Relaxed structures: NbW7

A uniaxial stress strained NbW7 along [110]. Positive strain is tensile. Indices refer to the conventional cell of the ordered crystal (P4/mmm). On the cubic axes of the simpler crystal in which Nb and W aren't told apart, [110] is of the type <100>. The atoms and the rest of the lattice relaxed, so that the only stress is the imposed one.

NbW7 (P4/mmm), relaxed in r2SCAN+SOC:
{"group": "P4/mmm", "cell": {"a": 4.504, "c": 6.36}, "sites": [["Nb", "1a", 0, 0, 0], ["W", "1b", 0, 0, 0.5], ["W", "1c", 0.5, 0.5, 0], ["W", "1d", 0.5, 0.5, 0.5], ["W", "4i", 0, 0.5, 0.252]]}

NbW7 (P4/mmm), relaxed in HSE06:
{"group": "P4/mmm", "cell": {"a": 4.493, "c": 6.346}, "sites": [["Nb", "1a", 0, 0, 0], ["W", "1b", 0, 0, 0.5], ["W", "1c", 0.5, 0.5, 0], ["W", "1d", 0.5, 0.5, 0.5], ["W", "4i", 0, 0.5, 0.2519]]}

NbW7 (P4/mmm), +1.2% uniaxial strain along [110], relaxed in r2SCAN:
{"group": "Cmmm", "cell": {"a": 6.347, "b": 6.444, "c": 6.34}, "sites": [["Nb", "2a", 0, 0, 0], ["W", "2b", 0, 0.5, 0], ["W", "2c", 0, 0.5, 0.5], ["W", "2d", 0, 0, 0.5], ["W", "8m", 0.25, 0.25, 0.252]]}

NbW7 (P4/mmm), +1.2% uniaxial strain along [110], relaxed in PBEsol:
{"group": "Cmmm", "cell": {"a": 6.313, "b": 6.411, "c": 6.307}, "sites": [["Nb", "2a", 0, 0, 0], ["W", "2b", 0, 0.5, 0], ["W", "2c", 0, 0.5, 0.5], ["W", "2d", 0, 0, 0.5], ["W", "8m", 0.25, 0.25, 0.2516]]}

NbW7 (P4/mmm), +1.2% uniaxial strain along [110], relaxed in HSE06:
{"group": "Cmmm", "cell": {"a": 6.333, "b": 6.431, "c": 6.33}, "sites": [["Nb", "2a", 0, 0, 0], ["W", "2b", 0, 0.5, 0], ["W", "2c", 0, 0.5, 0.5], ["W", "2d", 0, 0, 0.5], ["W", "8m", 0.25, 0.25, 0.2519]]}

NbW7 (P4/mmm), +2.4% uniaxial strain along [110], relaxed in r2SCAN:
{"group": "Cmmm", "cell": {"a": 6.326, "b": 6.52, "c": 6.321}, "sites": [["Nb", "2a", 0, 0, 0], ["W", "2b", 0, 0.5, 0], ["W", "2c", 0, 0.5, 0.5], ["W", "2d", 0, 0, 0.5], ["W", "8m", 0.25, 0.25, 0.252]]}

NbW7 (P4/mmm), +2.4% uniaxial strain along [110], relaxed in PBEsol:
{"group": "Cmmm", "cell": {"a": 6.292, "b": 6.487, "c": 6.289}, "sites": [["Nb", "2a", 0, 0, 0], ["W", "2b", 0, 0.5, 0], ["W", "2c", 0, 0.5, 0.5], ["W", "2d", 0, 0, 0.5], ["W", "8m", 0.25, 0.25, 0.2516]]}

NbW7 (P4/mmm), +2.4% uniaxial strain along [110], relaxed in HSE06:
{"group": "Cmmm", "cell": {"a": 6.312, "b": 6.507, "c": 6.313}, "sites": [["Nb", "2a", 0, 0, 0], ["W", "2b", 0, 0.5, 0], ["W", "2c", 0, 0.5, 0.5], ["W", "2d", 0, 0, 0.5], ["W", "8m", 0.25, 0.25, 0.2519]]}

NbW7 (P4/mmm), +3.6% uniaxial strain along [110], relaxed in r2SCAN:
{"group": "Cmmm", "cell": {"a": 6.306, "b": 6.597, "c": 6.303}, "sites": [["Nb", "2a", 0, 0, 0], ["W", "2b", 0, 0.5, 0], ["W", "2c", 0, 0.5, 0.5], ["W", "2d", 0, 0, 0.5], ["W", "8m", 0.25, 0.25, 0.252]]}

NbW7 (P4/mmm), +3.6% uniaxial strain along [110], relaxed in PBEsol:
{"group": "Cmmm", "cell": {"a": 6.271, "b": 6.563, "c": 6.27}, "sites": [["Nb", "2a", 0, 0, 0], ["W", "2b", 0, 0.5, 0], ["W", "2c", 0, 0.5, 0.5], ["W", "2d", 0, 0, 0.5], ["W", "8m", 0.25, 0.25, 0.2517]]}

NbW7 (P4/mmm), +3.6% uniaxial strain along [110], relaxed in r2SCAN+SOC:
{"group": "Cmmm", "cell": {"a": 6.309, "b": 6.598, "c": 6.301}, "sites": [["Nb", "2a", 0, 0, 0], ["W", "2b", 0, 0.5, 0], ["W", "2c", 0, 0.5, 0.5], ["W", "2d", 0, 0, 0.5], ["W", "8m", 0.25, 0.25, 0.252]]}

NbW7 (P4/mmm), +3.6% uniaxial strain along [110], relaxed in HSE06:
{"group": "Cmmm", "cell": {"a": 6.292, "b": 6.583, "c": 6.295}, "sites": [["Nb", "2a", 0, 0, 0], ["W", "2b", 0, 0.5, 0], ["W", "2c", 0, 0.5, 0.5], ["W", "2d", 0, 0, 0.5], ["W", "8m", 0.25, 0.25, 0.2519]]}

NbW7 (P4/mmm), +3.6% uniaxial strain along [110], other dimensions held, relaxed in r2SCAN:
{"group": "Cmmm", "cell": {"a": 6.367, "b": 6.597, "c": 6.358}, "sites": [["Nb", "2a", 0, 0, 0], ["W", "2b", 0, 0.5, 0], ["W", "2c", 0, 0.5, 0.5], ["W", "2d", 0, 0, 0.5], ["W", "8m", 0.25, 0.25, 0.2522]]}

NbW7 (P4/mmm), +3.6% uniaxial strain along [110], other dimensions held, relaxed in PBEsol:
{"group": "Cmmm", "cell": {"a": 6.335, "b": 6.563, "c": 6.325}, "sites": [["Nb", "2a", 0, 0, 0], ["W", "2b", 0, 0.5, 0], ["W", "2c", 0, 0.5, 0.5], ["W", "2d", 0, 0, 0.5], ["W", "8m", 0.25, 0.25, 0.2519]]}

NbW7 (P4/mmm), +3.6% uniaxial strain along [110], other dimensions held, relaxed in HSE06:
{"group": "Cmmm", "cell": {"a": 6.355, "b": 6.583, "c": 6.347}, "sites": [["Nb", "2a", 0, 0, 0], ["W", "2b", 0, 0.5, 0], ["W", "2c", 0, 0.5, 0.5], ["W", "2d", 0, 0, 0.5], ["W", "8m", 0.25, 0.25, 0.2521]]}
